Crystal record: Mn2Fe2V2O9 (P-3c1)

The starting structure is that of Mn4Nb2O9 (P-3c1), with the Mn on one of its sites replaced by Fe, and Nb replaced by V.

Method
VASP relaxed the atoms and the lattice in PBE+U, with PBE PAW potentials (O, V_pv, Mn_pv, Fe_pv), a 520 eV cutoff, Gaussian smearing of 0.05 eV, U = 3.25 eV on V d, U = 3.9 eV on Mn d, U = 5.3 eV on Fe d and 5×5×2 k-points along the computed cell's own vectors. r2SCAN was run once at that geometry, with no U, from the same starting spins. The spins are collinear and spin–orbit coupling is left out, so no moment has an orbital part. An atom's moment is the part within a sphere round it, so the atoms' moments needn't add up to the cell's. In a test, such moments on V to Ni lay typically 0.2 to 0.4 μB from measured ordered moments. In a test, a search of spin orders like the one below ended with antiparallel spins for three in four known antiferromagnets, and with parallel ones for seven in eight ferromagnets.

Computing times, on virtual CPUs of a shared server
Method | k-points | Work | Runs | Total CPU time
PBE+U (VASP) | 5×5×2 | 1 cell of 30 atoms, relaxed | 6 | 4.7 h
r2SCAN (VASP) | 5×5×2 | 1 cell of 30 atoms, fixed geometry | 1 | 1.7 h
A total includes any relaxation, mostly from another method's geometry, and further runs for band edges, spin states, other properties or references, whose cells and meshes can differ.

The PBE+U formation energy is against the pure elements, each relaxed by the same method but with no U on V, Mn or Fe. It includes the fitted corrections of Wang et al. (2021) that the Materials Project uses: −0.687 eV for each O, −1.700 eV for each V, −1.668 eV for each Mn and −2.256 eV for each Fe. In a test on known compounds, such values lay typically 0.05 eV per atom from measured enthalpies, and over 0.18 in one case of ten. It doesn't show whether the crystal is stable against other compounds.

Structure
The crystal is trigonal (P-3c1). Its 30-atom cell in fractional coordinates:
a, b, c = 5.171, 5.171, 14.128 Å; α, β, γ = 90°, 90°, 120°
O 0.6968 0.6968 0.75
O 0.3032 0 0.75
O 0 0.3032 0.75
O 0.3032 0.3032 0.25
O 0.6968 0 0.25
O 0 0.6968 0.25
O 0.3451 0.3016 0.9089
O 0.9565 0.6549 0.9089
O 0.6984 0.0435 0.9089
O 0.6549 0.9565 0.5911
O 0.0435 0.6984 0.5911
O 0.3016 0.3451 0.5911
O 0.6984 0.6549 0.4089
O 0.9565 0.3016 0.4089
O 0.3451 0.0435 0.4089
O 0.3016 0.9565 0.0911
O 0.0435 0.3451 0.0911
O 0.6549 0.6984 0.0911
V 0 0 0.649
V 0 0 0.851
V 0 0 0.351
V 0 0 0.149
Mn 0.6667 0.3333 0.527
Mn 0.6667 0.3333 0.027
Mn 0.3333 0.6667 0.973
Mn 0.3333 0.6667 0.473
Fe 0.6667 0.3333 0.8139
Fe 0.6667 0.3333 0.3139
Fe 0.3333 0.6667 0.6861
Fe 0.3333 0.6667 0.1861

Spin moments in μB, in the same order of atoms:
PBE+U: 0.00 0.00 0.00 0.00 0.00 0.00 −0.05 −0.05 −0.05 0.05 0.05 0.05 0.05 0.05 0.05 −0.05 −0.05 −0.05 0.82 −0.82 0.82 −0.82 −4.56 4.56 4.56 −4.56 −4.26 4.26 4.26 −4.26
r2SCAN: 0.00 0.00 0.00 0.00 0.00 0.00 −0.03 −0.03 −0.03 0.03 0.03 0.03 0.03 0.03 0.03 −0.03 −0.03 −0.03 0.79 −0.79 0.79 −0.79 −4.40 4.40 4.40 −4.40 −4.02 4.02 4.02 −4.02

Results
Property | Method and value
Net spin moment of the 30-atom cell | PBE+U gives 0.00 μB, r2SCAN gives 0.00 μB
Formation energy | PBE+U gives −2.093 eV/atom
Volume | PBE+U gives 10.91 Å³ per atom

In PBE+U the state given has antiparallel spins that cancel, and a gap at the computed k-points. Its spins started with sizes of 3 μB on V, 5 μB on Mn and 5 μB on Fe. The crystal was first relaxed from a start with parallel spins, and two other patterns of signs were then tried at that geometry. The lower lay 42 meV per atom of Fe, Mn or V below the first state, so it was relaxed in its turn and is the one given. The first had parallel spins, with a net moment of 44.00 μB for this cell. An order that wasn't tried may lie lower. The relaxation kept the symmetry of the atoms and their starting spins. Any distortions of under 0.02 Å were then averaged out.